Relaxed structures: Cu2ZnSnS4

A uniaxial stress strained Cu2ZnSnS4 along [001]. Positive strain is tensile. The atoms and the rest of the lattice relaxed, so that the only stress is the imposed one.

Cu2ZnSnS4 (I-4), relaxed in HSE12s (our DFT code):
{"group": "I-4", "cell": {"a": 5.468, "c": 10.875}, "sites": [["Cu", "2a", 0, 0, 0], ["Cu", "2d", 0, 0.5, 0.75], ["S", "8g", 0.2449, 0.7462, 0.8775], ["Sn", "2c", 0, 0.5, 0.25], ["Zn", "2b", 0, 0, 0.5]]}

Cu2ZnSnS4 (I-4), relaxed in WC (SIESTA):
{"group": "I-4", "cell": {"a": 5.414, "c": 10.844}, "sites": [["Cu", "2a", 0, 0, 0], ["Cu", "2d", 0, 0.5, 0.75], ["S", "8g", 0.2306, 0.7403, 0.88], ["Sn", "2c", 0, 0.5, 0.25], ["Zn", "2b", 0, 0, 0.5]]}

Cu2ZnSnS4 (I-4), +1% uniaxial strain along [001], relaxed in HSE06 (our DFT code):
{"group": "I-4", "cell": {"a": 5.432, "c": 10.984}, "sites": [["Cu", "2a", 0, 0, 0], ["Cu", "2d", 0, 0.5, 0.75], ["S", "8g", 0.2416, 0.7451, 0.8778], ["Sn", "2c", 0, 0.5, 0.25], ["Zn", "2b", 0, 0, 0.5]]}

Cu2ZnSnS4 (I-4), +1% uniaxial strain along [001], relaxed in PBEsol (our DFT code):
{"group": "I-4", "cell": {"a": 5.353, "c": 10.862}, "sites": [["Cu", "2a", 0, 0, 0], ["Cu", "2d", 0, 0.5, 0.75], ["S", "8g", 0.2313, 0.7404, 0.8798], ["Sn", "2c", 0, 0.5, 0.25], ["Zn", "2b", 0, 0, 0.5]]}

Cu2ZnSnS4 (I-4), +1% uniaxial strain along [001], relaxed in r2SCAN (our DFT code):
{"group": "I-4", "cell": {"a": 5.393, "c": 10.931}, "sites": [["Cu", "2a", 0, 0, 0], ["Cu", "2d", 0, 0.5, 0.75], ["S", "8g", 0.2355, 0.7422, 0.879], ["Sn", "2c", 0, 0.5, 0.25], ["Zn", "2b", 0, 0, 0.5]]}

Cu2ZnSnS4 (I-4), +1% uniaxial strain along [001], relaxed in r2SCAN+SOC (our DFT code):
{"group": "I-4", "cell": {"a": 5.392, "c": 10.93}, "sites": [["Cu", "2a", 0, 0, 0], ["Cu", "2d", 0, 0.5, 0.75], ["S", "8g", 0.2355, 0.7422, 0.879], ["Sn", "2c", 0, 0.5, 0.25], ["Zn", "2b", 0, 0, 0.5]]}

Cu2ZnSnS4 (I-4), +1% uniaxial strain along [001], relaxed in HSE12s (our DFT code):
{"group": "I-4", "cell": {"a": 5.447, "c": 10.983}, "sites": [["Cu", "2a", 0, 0, 0], ["Cu", "2d", 0, 0.5, 0.75], ["S", "8g", 0.2448, 0.7462, 0.8774], ["Sn", "2c", 0, 0.5, 0.25], ["Zn", "2b", 0, 0, 0.5]]}

Cu2ZnSnS4 (I-4), +2% uniaxial strain along [001], relaxed in HSE06 (our DFT code):
{"group": "I-4", "cell": {"a": 5.412, "c": 11.093}, "sites": [["Cu", "2a", 0, 0, 0], ["Cu", "2d", 0, 0.5, 0.75], ["S", "8g", 0.2415, 0.7451, 0.8776], ["Sn", "2c", 0, 0.5, 0.25], ["Zn", "2b", 0, 0, 0.5]]}

Cu2ZnSnS4 (I-4), +2% uniaxial strain along [001], relaxed in PBEsol (our DFT code):
{"group": "I-4", "cell": {"a": 5.332, "c": 10.969}, "sites": [["Cu", "2a", 0, 0, 0], ["Cu", "2d", 0, 0.5, 0.75], ["S", "8g", 0.2311, 0.7404, 0.8797], ["Sn", "2c", 0, 0.5, 0.25], ["Zn", "2b", 0, 0, 0.5]]}

Cu2ZnSnS4 (I-4), +2% uniaxial strain along [001], relaxed in r2SCAN (our DFT code):
{"group": "I-4", "cell": {"a": 5.373, "c": 11.039}, "sites": [["Cu", "2a", 0, 0, 0], ["Cu", "2d", 0, 0.5, 0.75], ["S", "8g", 0.2354, 0.7421, 0.8789], ["Sn", "2c", 0, 0.5, 0.25], ["Zn", "2b", 0, 0, 0.5]]}

Cu2ZnSnS4 (I-4), +2% uniaxial strain along [001], relaxed in r2SCAN+SOC (our DFT code):
{"group": "I-4", "cell": {"a": 5.372, "c": 11.038}, "sites": [["Cu", "2a", 0, 0, 0], ["Cu", "2d", 0, 0.5, 0.75], ["S", "8g", 0.2354, 0.7422, 0.8789], ["Sn", "2c", 0, 0.5, 0.25], ["Zn", "2b", 0, 0, 0.5]]}

Cu2ZnSnS4 (I-4), +2% uniaxial strain along [001], relaxed in HSE12s (our DFT code):
{"group": "I-4", "cell": {"a": 5.427, "c": 11.092}, "sites": [["Cu", "2a", 0, 0, 0], ["Cu", "2d", 0, 0.5, 0.75], ["S", "8g", 0.2447, 0.7461, 0.8772], ["Sn", "2c", 0, 0.5, 0.25], ["Zn", "2b", 0, 0, 0.5]]}

Cu2ZnSnS4 (I-4), +3% uniaxial strain along [001], relaxed in HSE06 (our DFT code):
{"group": "I-4", "cell": {"a": 5.392, "c": 11.202}, "sites": [["Cu", "2a", 0, 0, 0], ["Cu", "2d", 0, 0.5, 0.75], ["S", "8g", 0.2414, 0.7451, 0.8775], ["Sn", "2c", 0, 0.5, 0.25], ["Zn", "2b", 0, 0, 0.5]]}

Cu2ZnSnS4 (I-4), +3% uniaxial strain along [001], relaxed in PBEsol (our DFT code):
{"group": "I-4", "cell": {"a": 5.312, "c": 11.077}, "sites": [["Cu", "2a", 0, 0, 0], ["Cu", "2d", 0, 0.5, 0.75], ["S", "8g", 0.2309, 0.7404, 0.8796], ["Sn", "2c", 0, 0.5, 0.25], ["Zn", "2b", 0, 0, 0.5]]}

Cu2ZnSnS4 (I-4), +3% uniaxial strain along [001], relaxed in r2SCAN (our DFT code):
{"group": "I-4", "cell": {"a": 5.353, "c": 11.147}, "sites": [["Cu", "2a", 0, 0, 0], ["Cu", "2d", 0, 0.5, 0.75], ["S", "8g", 0.2352, 0.7421, 0.8788], ["Sn", "2c", 0, 0.5, 0.25], ["Zn", "2b", 0, 0, 0.5]]}

Cu2ZnSnS4 (I-4), +3% uniaxial strain along [001], relaxed in r2SCAN+SOC (our DFT code):
{"group": "I-4", "cell": {"a": 5.352, "c": 11.146}, "sites": [["Cu", "2a", 0, 0, 0], ["Cu", "2d", 0, 0.5, 0.75], ["S", "8g", 0.2353, 0.7422, 0.8787], ["Sn", "2c", 0, 0.5, 0.25], ["Zn", "2b", 0, 0, 0.5]]}

Cu2ZnSnS4 (I-4), +3% uniaxial strain along [001], relaxed in HSE12s (our DFT code):
{"group": "I-4", "cell": {"a": 5.407, "c": 11.2}, "sites": [["Cu", "2a", 0, 0, 0], ["Cu", "2d", 0, 0.5, 0.75], ["S", "8g", 0.2445, 0.7461, 0.8771], ["Sn", "2c", 0, 0.5, 0.25], ["Zn", "2b", 0, 0, 0.5]]}

Cu2ZnSnS4 (I-4), +3% uniaxial strain along [001], relaxed in WC (SIESTA):
{"group": "I-4", "cell": {"a": 5.352, "c": 11.169}, "sites": [["Cu", "2a", 0, 0, 0], ["Cu", "2d", 0, 0.5, 0.75], ["S", "8g", 0.23, 0.7403, 0.8796], ["Sn", "2c", 0, 0.5, 0.25], ["Zn", "2b", 0, 0, 0.5]]}

Cu2ZnSnS4 (I-4), +3% uniaxial strain along [001], other dimensions held, relaxed in HSE06 (our DFT code):
{"group": "I-4", "cell": {"a": 5.454, "c": 11.202}, "sites": [["Cu", "2a", 0, 0, 0], ["Cu", "2d", 0, 0.5, 0.75], ["S", "8g", 0.2429, 0.7458, 0.8773], ["Sn", "2c", 0, 0.5, 0.25], ["Zn", "2b", 0, 0, 0.5]]}

Cu2ZnSnS4 (I-4), +3% uniaxial strain along [001], other dimensions held, relaxed in PBEsol (our DFT code):
{"group": "I-4", "cell": {"a": 5.373, "c": 11.077}, "sites": [["Cu", "2a", 0, 0, 0], ["Cu", "2d", 0, 0.5, 0.75], ["S", "8g", 0.2316, 0.7409, 0.8795], ["Sn", "2c", 0, 0.5, 0.25], ["Zn", "2b", 0, 0, 0.5]]}

Cu2ZnSnS4 (I-4), +3% uniaxial strain along [001], other dimensions held, relaxed in r2SCAN (our DFT code):
{"group": "I-4", "cell": {"a": 5.414, "c": 11.147}, "sites": [["Cu", "2a", 0, 0, 0], ["Cu", "2d", 0, 0.5, 0.75], ["S", "8g", 0.2362, 0.7427, 0.8786], ["Sn", "2c", 0, 0.5, 0.25], ["Zn", "2b", 0, 0, 0.5]]}

Cu2ZnSnS4 (I-4), +3% uniaxial strain along [001], other dimensions held, relaxed in r2SCAN+SOC (our DFT code):
{"group": "I-4", "cell": {"a": 5.413, "c": 11.146}, "sites": [["Cu", "2a", 0, 0, 0], ["Cu", "2d", 0, 0.5, 0.75], ["S", "8g", 0.2362, 0.7427, 0.8786], ["Sn", "2c", 0, 0.5, 0.25], ["Zn", "2b", 0, 0, 0.5]]}

Cu2ZnSnS4 (I-4), +3% uniaxial strain along [001], other dimensions held, relaxed in HSE12s (our DFT code):
{"group": "I-4", "cell": {"a": 5.468, "c": 11.2}, "sites": [["Cu", "2a", 0, 0, 0], ["Cu", "2d", 0, 0.5, 0.75], ["S", "8g", 0.2463, 0.7468, 0.8769], ["Sn", "2c", 0, 0.5, 0.25], ["Zn", "2b", 0, 0, 0.5]]}
